Relaxed structures: Li2TaNbO6

One point defect at a time was put into Li2TaNbO6: Li vacancy (site 2 of 2); Ta vacancy; Nb-on-Ta antisite. The perfect cell has 40 atoms. Its lattice was held, and the atoms relaxed.

A neutral Li vacancy (site 2 of 2) in Li2TaNbO6 (R3), 40-atom cell, spin-polarized, relaxed in PBEsol (VASP):
{"group": "R3", "cell": {"a": 10.402, "c": 14.185}, "sites": [["Li", "3a", 0, 0, 0.3592], ["Li", "9b", 0.005, 0.5045, 0.644], ["Li", "9b", 0.0115, 0.5063, 0.3578], ["Nb", "3a", 0, 0, 0.8455], ["Nb", "9b", 0.0009, 0.5003, 0.8543], ["O", "9b", 0.0081, 0.3182, 0.5786], ["O", "9b", 0.0095, 0.8061, 0.5798], ["O", "9b", 0.0128, 0.857, 0.2427], ["O", "9b", 0.0244, 0.1769, 0.0874], ["O", "9b", 0.0245, 0.6755, 0.0864], ["O", "9b", 0.1563, 0.4801, 0.091], ["O", "9b", 0.1623, 0.0116, 0.7569], ["O", "9b", 0.1719, 0.1516, 0.9084], ["Ta", "3a", 0, 0, 0.1446], ["Ta", "9b", 0.0015, 0.502, 0.148]]}

A neutral Ta vacancy in Li2TaNbO6 (R3), 40-atom cell, spin-polarized, relaxed in PBEsol (VASP):
{"group": "R3", "cell": {"a": 10.402, "c": 14.185}, "sites": [["Li", "3a", 0, 0, 0.3228], ["Li", "3a", 0, 0, 0.6414], ["Li", "9b", 0.0109, 0.5126, 0.3606], ["Li", "9b", 0.1602, 0.3385, 0.9732], ["Nb", "3a", 0, 0, 0.8585], ["Nb", "9b", 0.0142, 0.5237, 0.8566], ["O", "9b", 0.0013, 0.837, 0.2516], ["O", "9b", 0.0139, 0.8265, 0.5759], ["O", "9b", 0.0144, 0.6698, 0.0928], ["O", "9b", 0.019, 0.3515, 0.2419], ["O", "9b", 0.0223, 0.2261, 0.0864], ["O", "9b", 0.1513, 0.4741, 0.082], ["O", "9b", 0.1561, 0.0136, 0.7579], ["O", "9b", 0.1776, 0.1463, 0.9159], ["Ta", "9b", 0.0022, 0.4939, 0.1486]]}

A neutral Nb-on-Ta antisite in Li2TaNbO6 (R3), 40-atom cell, relaxed in PBEsol (VASP):
{"group": "R3", "cell": {"a": 10.402, "c": 14.185}, "sites": [["Li", "3a", 0, 0, 0.3579], ["Li", "3a", 0, 0, 0.6447], ["Li", "9b", 0.0017, 0.5022, 0.3594], ["Li", "9b", 0.1676, 0.3357, 0.9776], ["Nb", "3a", 0, 0, 0.1442], ["Nb", "3a", 0, 0, 0.8539], ["Nb", "9b", 0.0005, 0.5011, 0.8542], ["O", "9b", 0.008, 0.3186, 0.5771], ["O", "9b", 0.0088, 0.819, 0.5775], ["O", "9b", 0.0146, 0.8563, 0.2438], ["O", "9b", 0.0226, 0.1748, 0.0885], ["O", "9b", 0.0231, 0.6754, 0.0884], ["O", "9b", 0.1524, 0.4767, 0.0879], ["O", "9b", 0.1579, 0.0141, 0.7548], ["O", "9b", 0.1751, 0.1519, 0.9107], ["Ta", "9b", 0.0003, 0.4995, 0.1466]]}
